Relaxed structures: Co2GaAs

The outermost plane of Co on both faces of a (001) film of Co2GaAs was replaced by Fe, Ni or Pt. The film has 16 atoms in its cell. They relaxed, at the in-plane lattice that an earlier step gave it.

A (001) film of Co2GaAs, about 9 Å thick (on the ordered crystal's own axes), relaxed in PBE (VASP) (doubtful):
16
Lattice="4.6235 0 0 0 4.6376 0 0 0 21.2454" pbc="T T F"
As 1.461 3.891 6.638
Co 0.753 1.532 6.786
Ga 3.093 1.632 7.367
Co 3.946 3.892 7.663
Co 1.675 0.152 8.881
Ga 0.769 2.428 9.001
As 3.839 0.156 9.784
Co 2.958 2.596 10.037
Co 0.647 1.336 11.208
As 1.527 3.777 11.461
Ga 3.08 1.505 12.244
Co 3.987 3.781 12.365
Co 1.634 0.041 13.583
Ga 0.781 2.3 13.878
Co 3.065 2.401 14.459
As 3.773 0.041 14.608

A (001) film of Co2GaAs, about 9 Å thick (on the ordered crystal's own axes), with Fe for the outermost Co, spin-polarized, relaxed in PBE (VASP):
16
Lattice="4.6235 0 0 0 4.6376 0 0 0 20.969" pbc="T T F"
As 1.496 3.928 6.429
Fe 0.684 1.545 6.535
Ga 3.034 1.683 7.302
Co 3.99 3.914 7.512
Co 1.69 0.17 8.747
Ga 0.776 2.445 8.859
As 3.857 0.158 9.638
Co 2.967 2.598 9.904
Co 0.655 1.335 11.065
As 1.545 3.774 11.331
Ga 3.087 1.488 12.11
Co 4.002 3.763 12.222
Co 1.678 0.018 13.457
Ga 0.723 2.25 13.667
Fe 2.996 2.387 14.434
As 3.808 0.005 14.54

A (001) film of Co2GaAs, about 9 Å thick (on the ordered crystal's own axes), with Ni for the outermost Co, relaxed in PBE (VASP):
16
Lattice="4.6235 0 0 0 4.6376 0 0 0 20.969" pbc="T T F"
As 1.492 3.916 6.486
Ni 0.695 1.538 6.648
Ga 3.049 1.644 7.266
Co 3.962 3.883 7.519
Co 1.685 0.168 8.773
Ga 0.777 2.45 8.879
As 3.861 0.154 9.643
Co 2.973 2.588 9.895
Co 0.661 1.345 11.074
As 1.549 3.778 11.326
Ga 3.088 1.482 12.09
Co 3.996 3.764 12.196
Co 1.65 0.049 13.45
Ga 0.737 2.288 13.703
Ni 3.007 2.395 14.321
As 3.804 0.017 14.483

A (001) film of Co2GaAs, about 9 Å thick (on the ordered crystal's own axes), with Pt for the outermost Co, relaxed in PBE (VASP) (doubtful):
16
Lattice="4.6235 0 0 0 4.6376 0 0 0 20.969" pbc="T T F"
Pt 0.655 1.627 6.442
As 1.575 3.977 6.426
Ga 3.019 1.693 7.377
Co 3.951 3.931 7.487
Co 1.686 0.161 8.817
Ga 0.758 2.474 8.888
As 3.877 0.143 9.647
Co 2.974 2.569 9.882
Co 0.663 1.364 11.087
As 1.565 3.79 11.322
Ga 3.07 1.459 12.081
Co 3.997 3.772 12.152
Co 1.639 0.002 13.482
Ga 0.707 2.239 13.592
Pt 2.967 2.305 14.527
As 3.886 4.593 14.543
